Crystal record: Cu4Hf2Te5S (Cm)

This crystal was derived from Cu2ZrTe3 (C2/m) by replacing 16.7% of the Te by S in an ordered pattern, then replacing Zr by Hf.

The geometry is from r2SCAN (VASP, 500 eV cutoff) under symmetry constraints. Single-point runs followed with the hybrid HSE06 (VASP). Values from PBEsol (GPAW) follow a separate relaxation.

Computing times, on virtual CPUs of a shared Intel Xeon server
Method | k-points | One run
r2SCAN (VASP) | 7×4×7 | not given
r2SCAN (GPAW) | 7×4×7 | 17 min on 8 CPUs
PBEsol (GPAW) | 7×4×7 | 4.4 min on 8 CPUs
LAK (VASP) | 7×4×7 | not given
SCAN+rVV10 (VASP) | 7×4×7 | not given
HSE06 (VASP) | 4×3×4 | not given
r2SCAN0 (VASP) | 4×2×4 | not given
One run is the wall time to compute the 12-atom cell from scratch, at fixed geometry with those k-points, plus any analysis of its bands, orbitals and charges, which differs between methods. Semilocal runs correct the energies, forces and stresses of r2SCAN0 (VASP) for a coarse k-mesh, and a single run's time leaves them out.

Spin-orbit coupling is left out of the properties listed below, though the crystal holds Te. The formation energy's elemental references include the S8 molecule.

The crystal is monoclinic (Cm). Its primitive cell in extended XYZ format, in Å:
12
Lattice="-4.0287 0 0 0 -1.0536 7.1924 2.0144 9.9779 -0.0253" pbc="T T T"
Cu 0 0.777 1.163
Cu -2.014 8.243 6.105
Cu 0 5.164 4.029
Cu -2.014 3.857 2.947
Hf 0 6.064 6.717
Hf -2.014 2.722 0.301
S 0 0.71 6.307
Te -2.014 8.114 1.236
Te 0 4.726 1.451
Te -2.014 4.142 5.534
Te 0 7.738 4.546
Te -2.014 1.288 2.666

Band gap (eV): r2SCAN gives 0.44, HSE06 gives 0.83, PBEsol gives 0.11
Formation energy (eV/atom): r2SCAN gives −0.643, PBEsol gives −0.543
Volume per atom (Å³): r2SCAN gives 24.08, PBEsol gives 23.02
Harmonic-mean electron mass (m_e): r2SCAN gives 1.299
Harmonic-mean hole mass (m_e): r2SCAN gives 0.30

In r2SCAN the gap is indirect; the valence edge is mainly Te p and Cu d; the conduction edge is mainly Hf d. r2SCAN0 typically makes a semiconductor's gap 0.7 eV too wide. The hybrid r2SCAN0 in the program VASP disagrees on the band gap, giving 1.61 eV.

At 0 K, the machine-learned potential MACE-MPA-0 finds no imaginary vibration in a supercell of 24 atoms.